Monoclinic MgLa2HfO6 from first principles

The starting structure is a calculated one from the Alexandria database (agm004968901).

Method
Our DFT code relaxed the cell in HSE06, with our DFT code's soft PAW datasets, plane waves to 420 eV, Gaussian smearing of 0.02 eV. A copy was also relaxed with the machine-learned potential SevenNet-0 and PBEsol (our DFT code).

Computing times, on virtual CPUs of a shared AMD EPYC server
Method | k-points | One run
HSE06 (our DFT code) | 5×4×3 | 73 s on 4 CPUs
HSE06 (VASP) | 3×2×2 | not given
PBEsol (our DFT code) | 5×4×3 | 68 s on 1 CPU
r2SCAN (our DFT code) | 5×4×3 | 1.8 min on 1 CPU
SCAN+rVV10 (VASP) | 5×4×3 | not given
mBJ (VASP) | 5×4×3 | not given
HSEsol (VASP) | 3×2×2 | not given
SevenNet-0 | n/a | under 1 s on 1 CPU
One run is the wall time to compute the 20-atom cell from scratch, at fixed geometry with those k-points, plus any analysis of its bands, orbitals and charges, which differs between methods. Semilocal runs correct the energies, forces and stresses of HSE06 (VASP) for a coarse k-mesh, and a single run's time leaves them out.

Structure
The crystal is monoclinic (P21/c). Its primitive cell in extended XYZ format, in Å:
20
Lattice="5.6455 0 0.0011 0 5.7691 0 -5.6075 0 8.0617" pbc="T T T"
O -4.442 4.056 7.654
O 4.48 1.713 0.408
O 1.677 1.171 4.439
O -1.639 4.598 3.624
O -3.933 1.199 7.63
O 3.971 4.57 0.433
O 1.167 4.084 4.464
O -1.129 1.685 3.599
O -2.241 3.072 6.064
O 2.279 2.697 1.998
O -0.524 0.188 6.029
O 0.562 5.581 2.033
Mg -2.804 2.885 4.031
Mg 0 0 0
La -0.058 3.142 2.006
La 0.096 2.627 6.057
La 2.899 0.257 2.026
La -2.862 5.512 6.037
Hf 2.823 2.885 0.001
Hf 0.019 0 4.031

La has 8 O at 2.38 to 2.90 Å; Hf has 6 O at 2.07 to 2.08 Å; Mg has 6 O at 2.10 to 2.12 Å.

Properties
Formation energy (eV/atom): HSE06 gives −3.458, SevenNet-0 gives −3.408, PBEsol gives −3.404
Bulk modulus (GPa): SevenNet-0 gives 138, PBEsol gives 149
Shear modulus (GPa): SevenNet-0 gives 67, PBEsol gives 77

Stability
At 0 K, PBEsol finds no imaginary vibration at the zone centre.